Relaxed structures: Ga3PAs2

Films of Ga3PAs2 with (110) faces were cut to different thicknesses. Each has the bulk's composition, and bare surfaces. Indices refer to the conventional cell of the ordered crystal (C2221). On the cubic axes of the simpler crystal in which P and As aren't told apart, (110) is of the type {310}. The in-plane lattice was held at the bulk's, and all atoms relaxed.

Ga3PAs2 (C2221), relaxed in HSE06:
{"group": "C222_1", "cell": {"a": 5.61, "b": 16.819, "c": 5.608}, "sites": [["As", "4b", 0, 0.249, 0.75], ["As", "4b", 0, 0.417, 0.25], ["Ga", "4a", 0.2406, 0, 0], ["Ga", "8c", 0.245, 0.1647, 0.4911], ["P", "4b", 0, 0.0818, 0.25]]}

Ga3PAs2 (C2221), relaxed in PBEsol:
{"group": "C222_1", "cell": {"a": 5.585, "b": 16.744, "c": 5.583}, "sites": [["As", "4b", 0, 0.2488, 0.75], ["As", "4b", 0, 0.417, 0.25], ["Ga", "4a", 0.2403, 0, 0], ["Ga", "8c", 0.2448, 0.1646, 0.4905], ["P", "4b", 0, 0.0817, 0.25]]}

The (110) surface of Ga3PAs2 (C2221), 5.3 Å film, relaxed in HSE06 (doubtful: the cells may differ in a second way, such as a distortion that only some of them made, so their differences needn't come from the stated change):
12
Lattice="5.6082 0 0 0 8.8647 0 0 0 17.4184" pbc="T T F"
Ga 1.346 4.73 5.891
As 1.251 8.013 6.726
As 5.154 6.32 7.22
P 1.318 3.043 8.038
Ga 0.41 0.901 8.146
Ga 3.141 7.464 8.277
Ga 0.337 4.951 9.142
Ga 3.214 2.649 9.272
P 4.122 0.507 9.381
As 2.35 6.095 10.198
As 4.055 4.402 10.692
Ga 4.15 7.684 11.528

The (110) surface of Ga3PAs2 (C2221), 5.3 Å film, relaxed in PBEsol (doubtful: the cells may differ in a second way, such as a distortion that only some of them made, so their differences needn't come from the stated change):
12
Lattice="5.5834 0 0 0 8.8254 0 0 0 17.4184" pbc="T T F"
Ga 1.717 4.93 6.266
As 1.162 7.972 6.703
As 5.037 6.261 7.187
Ga 0.352 0.899 8.135
P 1.249 3.036 8.068
Ga 3.045 7.424 8.266
Ga 0.253 4.936 9.153
Ga 3.144 2.635 9.283
P 4.041 0.498 9.35
As 2.246 6.098 10.232
As 3.954 4.387 10.715
Ga 4.509 7.43 11.153

The (110) surface of Ga3PAs2 (C2221), 5.3 Å film, relaxed in r2SCAN (doubtful: the cells may differ in a second way, such as a distortion that only some of them made, so their differences needn't come from the stated change):
12
Lattice="5.593 0 0 0 8.8411 0 0 0 17.4184" pbc="T T F"
Ga 1.355 4.69 5.937
As 1.245 7.996 6.727
As 5.138 6.29 7.212
P 1.306 3.035 8.054
Ga 0.411 0.895 8.152
Ga 3.13 7.436 8.271
Ga 0.333 4.946 9.148
Ga 3.207 2.645 9.266
P 4.102 0.506 9.365
As 2.341 6.092 10.206
As 4.041 4.385 10.691
Ga 4.152 7.691 11.481

The (110) surface of Ga3PAs2 (C2221), 10.6 Å film, relaxed in HSE06:
24
Lattice="5.6082 0 0 0 8.8647 0 0 0 22.7168" pbc="T T F"
As 0.815 7.899 6.549
Ga 3.615 3.357 6.892
As 4.598 6.202 7.116
Ga 0.168 1.031 7.786
P 1.332 3.056 8.204
Ga 2.764 7.525 8.186
Ga 5.582 4.923 9.036
P 3.969 0.502 9.17
As 1.401 6.636 10.039
Ga 2.631 2.26 10.055
Ga 5.479 8.416 10.809
As 4.099 4.046 10.855
As 1.295 1.279 11.861
Ga 2.675 5.774 11.908
Ga 5.435 3.065 12.662
As 4.205 7.553 12.678
P 1.165 4.823 13.547
Ga 2.778 0.402 13.681
P 4.136 2.269 14.513
Ga 5.568 6.665 14.531
Ga 2.973 4.294 14.93
As 1.794 7.988 15.601
Ga 0.811 1.968 15.824
As 3.619 6.29 16.167

The (110) surface of Ga3PAs2 (C2221), 10.6 Å film, relaxed in PBEsol:
24
Lattice="5.5834 0 0 0 8.8254 0 0 0 22.7168" pbc="T T F"
As 0.803 7.88 6.568
Ga 3.726 3.37 7.145
As 4.57 6.167 7.108
Ga 0.151 1.055 7.799
P 1.337 3.06 8.215
Ga 2.742 7.496 8.185
Ga 5.552 4.898 9.042
P 3.928 0.503 9.178
As 1.386 6.614 10.043
Ga 2.598 2.251 10.067
Ga 5.433 8.381 10.796
As 4.067 4.037 10.855
As 1.275 1.265 11.862
Ga 2.641 5.745 11.921
Ga 5.39 3.05 12.65
As 4.178 7.512 12.674
P 1.137 4.798 13.539
Ga 2.76 0.403 13.675
P 4.128 2.241 14.502
Ga 5.533 6.631 14.532
Ga 2.943 4.246 14.918
Ga 0.934 1.932 15.571
As 1.778 7.959 15.609
As 3.595 6.246 16.149

The (110) surface of Ga3PAs2 (C2221), 10.6 Å film, relaxed in r2SCAN:
24
Lattice="5.593 0 0 0 8.8411 0 0 0 22.7168" pbc="T T F"
As 0.808 7.889 6.549
Ga 3.627 3.357 6.918
As 4.562 6.167 7.127
Ga 0.148 1.056 7.763
P 1.347 3.056 8.208
Ga 2.745 7.511 8.191
Ga 5.569 4.904 9.039
P 3.966 0.498 9.175
As 1.394 6.618 10.043
Ga 2.631 2.249 10.055
Ga 5.467 8.396 10.814
As 4.092 4.032 10.858
As 1.295 1.279 11.858
Ga 2.67 5.756 11.903
Ga 5.428 3.062 12.662
As 4.19 7.534 12.674
P 1.169 4.813 13.542
Ga 2.773 0.406 13.677
P 4.144 2.254 14.509
Ga 5.541 6.64 14.526
Ga 2.944 4.254 14.954
As 1.765 7.985 15.59
Ga 0.831 1.953 15.798
As 3.604 6.263 16.168

The (110) surface of Ga3PAs2 (C2221), 15.9 Å film, relaxed in HSE06:
36
Lattice="5.6082 0 0 0 8.8647 0 0 0 28.0152" pbc="T T F"
As 0.837 7.898 6.542
Ga 3.676 3.404 6.84
As 4.61 6.209 7.119
Ga 0.202 1.034 7.78
P 1.375 3.073 8.15
Ga 2.774 7.529 8.197
Ga 0.009 4.921 9.021
P 4.006 0.492 9.175
Ga 2.674 2.277 10.003
As 1.415 6.629 10.05
As 4.16 4.037 10.848
Ga 5.489 8.403 10.839
As 1.305 1.33 11.791
Ga 2.714 5.729 11.884
Ga 5.525 3.138 12.692
As 4.167 7.519 12.696
Ga 2.803 0.493 13.561
P 1.33 4.831 13.598
P 4.135 2.268 14.417
Ga 5.607 6.607 14.454
Ga 2.721 3.962 15.323
As 1.363 8.445 15.319
Ga 5.518 1.371 16.132
As 4.109 5.77 16.224
As 1.355 3.063 17.168
Ga 2.684 7.561 17.176
As 4.219 0.471 17.965
Ga 5.478 4.823 18.012
P 1.202 6.607 18.84
Ga 2.813 2.179 18.994
Ga 5.578 8.435 19.819
P 4.179 4.027 19.865
Ga 3.006 6.065 20.235
As 1.806 0.891 20.896
Ga 0.872 3.696 21.175
As 3.641 8.066 21.473

The (110) surface of Ga3PAs2 (C2221), 15.9 Å film, relaxed in PBEsol:
36
Lattice="5.5834 0 0 0 8.8254 0 0 0 28.0152" pbc="T T F"
As 0.828 7.88 6.568
Ga 3.78 3.393 7.114
As 4.587 6.174 7.117
Ga 0.186 1.06 7.801
P 1.384 3.077 8.175
Ga 2.757 7.501 8.202
Ga 0.006 4.897 9.036
P 3.97 0.493 9.194
Ga 2.647 2.267 10.033
As 1.405 6.608 10.059
Ga 5.452 8.37 10.835
As 4.138 4.023 10.864
As 1.284 1.318 11.809
Ga 2.69 5.704 11.895
Ga 5.493 3.126 12.702
As 4.146 7.485 12.696
Ga 2.788 0.489 13.564
P 1.316 4.808 13.601
P 4.107 2.261 14.414
Ga 5.58 6.579 14.451
Ga 2.701 3.943 15.314
As 1.354 8.409 15.319
Ga 5.482 1.364 16.121
As 4.076 5.75 16.207
As 1.346 3.046 17.152
Ga 2.66 7.524 17.18
As 4.196 0.46 17.956
Ga 5.438 4.801 17.982
P 1.179 6.575 18.821
Ga 2.798 2.171 18.979
P 4.176 3.991 19.84
Ga 5.548 8.393 19.813
Ga 2.978 6.008 20.215
As 1.795 0.894 20.898
Ga 0.988 3.676 20.901
As 3.62 8.013 21.447

The (110) surface of Ga3PAs2 (C2221), 15.9 Å film, relaxed in r2SCAN:
36
Lattice="5.593 0 0 0 8.8411 0 0 0 28.0152" pbc="T T F"
As 0.829 7.888 6.546
Ga 3.684 3.392 6.885
As 4.575 6.173 7.135
Ga 0.18 1.059 7.762
P 1.389 3.072 8.166
Ga 2.755 7.515 8.205
Ga 0.011 4.903 9.031
P 4 0.489 9.185
Ga 2.673 2.264 10.015
As 1.409 6.612 10.059
Ga 5.475 8.383 10.847
As 4.152 4.023 10.858
As 1.302 1.326 11.798
Ga 2.709 5.713 11.885
Ga 5.513 3.129 12.698
As 4.156 7.499 12.698
Ga 2.797 0.491 13.563
P 1.33 4.819 13.598
P 4.126 2.261 14.418
Ga 0 6.59 14.452
Ga 2.717 3.951 15.317
As 1.36 8.423 15.317
Ga 5.506 1.368 16.13
As 4.099 5.754 16.217
As 1.356 3.058 17.157
Ga 2.679 7.539 17.168
As 4.205 0.469 17.956
Ga 5.469 4.817 18
P 1.204 6.592 18.83
Ga 2.807 2.178 18.984
P 4.185 4.008 19.85
Ga 5.551 8.407 19.81
Ga 2.976 6.021 20.253
As 1.779 0.908 20.88
Ga 0.887 3.689 21.13
As 3.626 8.034 21.469
